Relaxed structures: Ni2Zn2SbAs

One point defect at a time was put into Ni2Zn2SbAs: Zn vacancy; Sb-on-As antisite; Sb vacancy. The perfect cell has 24 atoms. Its lattice was held, and the atoms relaxed.

A neutral Zn vacancy in Ni2Zn2SbAs (P4mm), 24-atom cell, relaxed in PBEsol:
{"group": "Imm2", "cell": {"a": 7.139, "b": 7.139, "c": 13.738}, "sites": [["As", "4c", 0.2454, 0, 0.424], ["As", "4c", 0.249, 0.5, 0.4287], ["Ni", "4c", 0.2394, 0.5, 0.6105], ["Ni", "4c", 0.2461, 0.5, 0.1167], ["Ni", "4d", 0, 0.2443, 0.8837], ["Ni", "4d", 0, 0.2559, 0.3878], ["Sb", "4d", 0, 0.2426, 0.5689], ["Sb", "4d", 0, 0.2434, 0.0688], ["Zn", "2a", 0, 0, 0.752], ["Zn", "2b", 0, 0.5, 0.2549], ["Zn", "2b", 0, 0.5, 0.7521], ["Zn", "8e", 0.2293, 0.2267, 0.2527]]}

A neutral Sb-on-As antisite in Ni2Zn2SbAs (P4mm), 24-atom cell, relaxed in PBEsol:
{"group": "I4mm", "cell": {"a": 7.139, "c": 13.738}, "sites": [["As", "2a", 0, 0, 0.682], ["As", "4b", 0, 0.5, 0.1802], ["Ni", "2a", 0, 0, 0.3674], ["Ni", "2a", 0, 0, 0.8685], ["Ni", "4b", 0, 0.5, 0.3655], ["Ni", "8c", 0.2392, 0.2392, 0.633], ["Sb", "2a", 0, 0, 0.1752], ["Sb", "8c", 0.2482, 0.2482, 0.8178], ["Zn", "8d", 0, 0.25, 0.4999], ["Zn", "8d", 0, 0.2518, 0.0032]]}

A neutral Sb vacancy in Ni2Zn2SbAs (P4mm), 24-atom cell, relaxed in PBEsol:
{"group": "I4mm", "cell": {"a": 7.139, "c": 13.738}, "sites": [["As", "8c", 0.2416, 0.2416, 0.4326], ["Ni", "2a", 0, 0, 0.3898], ["Ni", "2a", 0, 0, 0.8811], ["Ni", "4b", 0, 0.5, 0.383], ["Ni", "8c", 0.2424, 0.2424, 0.1153], ["Sb", "2a", 0, 0, 0.0632], ["Sb", "4b", 0, 0.5, 0.0673], ["Zn", "8d", 0, 0.2481, 0.7467], ["Zn", "8d", 0, 0.2508, 0.255]]}
